Relaxed structures: MgCl2

Sheets with different numbers of (0001) layers were taken from layered MgCl2, stacked as in the bulk. Each sheet stands free in vacuum, and its atoms and in-plane lattice relaxed.

A sheet of MgCl2 (P-3m1), 1 layer, relaxed in rVV10:
3
Lattice="3.6543 0 0 -1.8271 3.1647 0 0 0 15.7577" pbc="T T F"
Cl 1.827 1.055 6.496
Mg 0 0 7.879
Cl 0 2.11 9.261

A sheet of MgCl2 (P-3m1), 2 layers, relaxed in rVV10:
6
Lattice="3.6551 0 0 -1.8275 3.1654 0 0 0 21.5432" pbc="T T F"
Cl 1.827 1.055 6.484
Mg 0 0 7.866
Cl 0 2.11 9.246
Cl 1.827 1.055 12.297
Mg 0 0 13.678
Cl 0 2.11 15.059

A sheet of MgCl2 (P-3m1), 3 layers, relaxed in rVV10:
9
Lattice="3.6555 -0.0001 0 -1.8278 3.1657 0 0 0 27.3288" pbc="T T F"
Cl 1.831 1.053 6.481
Mg -1.824 3.164 7.862
Cl 0.003 2.109 9.243
Cl 1.827 1.055 12.285
Mg 0 0 13.664
Cl -0.001 2.111 15.044
Cl 1.824 1.058 18.086
Mg 3.651 0.002 19.467
Cl -0.004 2.113 20.848
